Relaxed structures: Ti3WCo2Ge3

In Ti3WCo2Ge3, every Ti atom was replaced by V, Nb or Hf. Each began in the structure of Ti3WCo2Ge3, and the atoms and the lattice relaxed within its symmetry.

Ti3WCo2Ge3 (Amm2), unstable to distortion according to a learned potential, relaxed in r2SCAN (VASP):
{"group": "Amm2", "cell": {"a": 3.521, "b": 10.971, "c": 6.635}, "sites": [["Co", "4d", 0, 0.1259, 0.8724], ["Ge", "2b", 0.5, 0, 0.9661], ["Ge", "4d", 0, 0.1737, 0.5144], ["Ti", "2b", 0.5, 0, 0.5804], ["Ti", "4e", 0.5, 0.2, 0.2185], ["W", "2a", 0, 0, 0.2428]]}

Ti3WCo2Ge3 (Amm2), unstable to distortion according to a learned potential, relaxed in HSE06 (our DFT code):
{"group": "Amm2", "cell": {"a": 3.501, "b": 10.936, "c": 6.614}, "sites": [["Co", "4d", 0, 0.1254, 0.8716], ["Ge", "2b", 0.5, 0, 0.9668], ["Ge", "4d", 0, 0.1743, 0.5138], ["Ti", "2b", 0.5, 0, 0.5802], ["Ti", "4e", 0.5, 0.2004, 0.2188], ["W", "2a", 0, 0, 0.2446]]}

Ti3WCo2Ge3 (Amm2), unstable to distortion according to a learned potential, relaxed in HISS (our DFT code):
{"group": "Amm2", "cell": {"a": 3.482, "b": 10.892, "c": 6.588}, "sites": [["Co", "4d", 0, 0.1251, 0.8706], ["Ge", "2b", 0.5, 0, 0.9685], ["Ge", "4d", 0, 0.1747, 0.513], ["Ti", "2b", 0.5, 0, 0.5812], ["Ti", "4e", 0.5, 0.2012, 0.2186], ["W", "2a", 0, 0, 0.246]]}

V3WCo2Ge3 (Amm2), unstable to distortion according to a learned potential, relaxed in r2SCAN (VASP):
{"group": "Amm2", "cell": {"a": 3.275, "b": 11.386, "c": 6.455}, "sites": [["Co", "4d", 0, 0.142, 0.1142], ["Ge", "2b", 0.5, 0, 0.0505], ["Ge", "4d", 0, 0.1697, 0.4764], ["V", "2b", 0.5, 0, 0.4298], ["V", "4e", 0.5, 0.1916, 0.7937], ["W", "2a", 0, 0, 0.7509]]}

V3WCo2Ge3 (Amm2), unstable to distortion according to a learned potential, relaxed in HSE06 (our DFT code):
{"group": "Amm2", "cell": {"a": 3.253, "b": 11.336, "c": 6.434}, "sites": [["Co", "4d", 0, 0.1429, 0.1143], ["Ge", "2b", 0.5, 0, 0.0521], ["Ge", "4d", 0, 0.1692, 0.4758], ["V", "2b", 0.5, 0, 0.4296], ["V", "4e", 0.5, 0.192, 0.7937], ["W", "2a", 0, 0, 0.7506]]}

V3WCo2Ge3 (Amm2), unstable to distortion according to a learned potential, relaxed in HISS (our DFT code):
{"group": "Amm2", "cell": {"a": 3.247, "b": 11.219, "c": 6.42}, "sites": [["Co", "4d", 0, 0.1437, 0.1147], ["Ge", "2b", 0.5, 0, 0.0523], ["Ge", "4d", 0, 0.1682, 0.4754], ["V", "2b", 0.5, 0, 0.4286], ["V", "4e", 0.5, 0.193, 0.7937], ["W", "2a", 0, 0, 0.7514]]}

Nb3WCo2Ge3 (Amm2), spin-polarized, relaxed in r2SCAN (VASP) (doubtful):
{"group": "Amm2", "cell": {"a": 3.604, "b": 11.186, "c": 6.601}, "sites": [["Co", "4d", 0, 0.126, 0.8796], ["Ge", "2b", 0.5, 0, 0.9674], ["Ge", "4d", 0, 0.172, 0.5145], ["Nb", "2b", 0.5, 0, 0.5775], ["Nb", "4e", 0.5, 0.2018, 0.2118], ["W", "2a", 0, 0, 0.2431]]}

Nb3WCo2Ge3 (Amm2), spin-polarized, relaxed in HSE06 (our DFT code) (doubtful):
{"group": "Amm2", "cell": {"a": 3.643, "b": 11.265, "c": 6.637}, "sites": [["Co", "4d", 0, 0.1255, 0.8796], ["Ge", "2b", 0.5, 0, 0.9702], ["Ge", "4d", 0, 0.1712, 0.5133], ["Nb", "2b", 0.5, 0, 0.5673], ["Nb", "4e", 0.5, 0.2054, 0.2165], ["W", "2a", 0, 0, 0.2436]]}

Nb3WCo2Ge3 (Amm2), spin-polarized, relaxed in HISS (our DFT code) (doubtful):
{"group": "Amm2", "cell": {"a": 3.593, "b": 11.312, "c": 6.699}, "sites": [["Co", "4d", 0, 0.1276, 0.8764], ["Ge", "2b", 0.5, 0, 0.9711], ["Ge", "4d", 0, 0.1707, 0.5135], ["Nb", "2b", 0.5, 0, 0.5703], ["Nb", "4e", 0.5, 0.2036, 0.2172], ["W", "2a", 0, 0, 0.2446]]}

Hf3WCo2Ge3 (Amm2), relaxed in HSE06 (our DFT code):
{"group": "Amm2", "cell": {"a": 3.661, "b": 11.266, "c": 6.819}, "sites": [["Co", "4d", 0, 0.1219, 0.874], ["Ge", "2b", 0.5, 0, 0.975], ["Ge", "4d", 0, 0.1728, 0.5089], ["Hf", "2b", 0.5, 0, 0.5871], ["Hf", "4e", 0.5, 0.203, 0.2162], ["W", "2a", 0, 0, 0.2396]]}

Hf3WCo2Ge3 (Amm2), relaxed in HISS (our DFT code):
{"group": "Amm2", "cell": {"a": 3.635, "b": 11.261, "c": 6.803}, "sites": [["Co", "4d", 0, 0.1216, 0.8729], ["Ge", "2b", 0.5, 0, 0.9771], ["Ge", "4d", 0, 0.1729, 0.5083], ["Hf", "2b", 0.5, 0, 0.589], ["Hf", "4e", 0.5, 0.2027, 0.2151], ["W", "2a", 0, 0, 0.2412]]}

Hf3WCo2Ge3 (Amm2), held on the lattice of Ti3WCo2Ge3, relaxed in PBEsol (our DFT code):
{"group": "Amm2", "cell": {"a": 3.484, "b": 10.946, "c": 6.607}, "sites": [["Co", "4d", 0, 0.1243, 0.8732], ["Ge", "2b", 0.5, 0, 0.9727], ["Ge", "4d", 0, 0.1725, 0.5106], ["Hf", "2b", 0.5, 0, 0.5873], ["Hf", "4e", 0.5, 0.2029, 0.2159], ["W", "2a", 0, 0, 0.2405]]}

Hf3WCo2Ge3 (Amm2), held on the lattice of Ti3WCo2Ge3, relaxed in r2SCAN (VASP):
{"group": "Amm2", "cell": {"a": 3.522, "b": 10.97, "c": 6.635}, "sites": [["Co", "4d", 0, 0.1238, 0.8727], ["Ge", "2b", 0.5, 0, 0.973], ["Ge", "4d", 0, 0.1727, 0.5104], ["Hf", "2b", 0.5, 0, 0.5874], ["Hf", "4e", 0.5, 0.2034, 0.2167], ["W", "2a", 0, 0, 0.2401]]}

Hf3WCo2Ge3 (Amm2), held on the lattice of Ti3WCo2Ge3, relaxed in HSE06 (our DFT code):
{"group": "Amm2", "cell": {"a": 3.502, "b": 10.935, "c": 6.615}, "sites": [["Co", "4d", 0, 0.1231, 0.8726], ["Ge", "2b", 0.5, 0, 0.974], ["Ge", "4d", 0, 0.173, 0.5096], ["Hf", "2b", 0.5, 0, 0.5881], ["Hf", "4e", 0.5, 0.2036, 0.2164], ["W", "2a", 0, 0, 0.2407]]}

Hf3WCo2Ge3 (Amm2), held on the lattice of Ti3WCo2Ge3, relaxed in HISS (our DFT code):
{"group": "Amm2", "cell": {"a": 3.484, "b": 10.887, "c": 6.587}, "sites": [["Co", "4d", 0, 0.1227, 0.872], ["Ge", "2b", 0.5, 0, 0.9752], ["Ge", "4d", 0, 0.1732, 0.5091], ["Hf", "2b", 0.5, 0, 0.5891], ["Hf", "4e", 0.5, 0.2038, 0.2162], ["W", "2a", 0, 0, 0.2412]]}
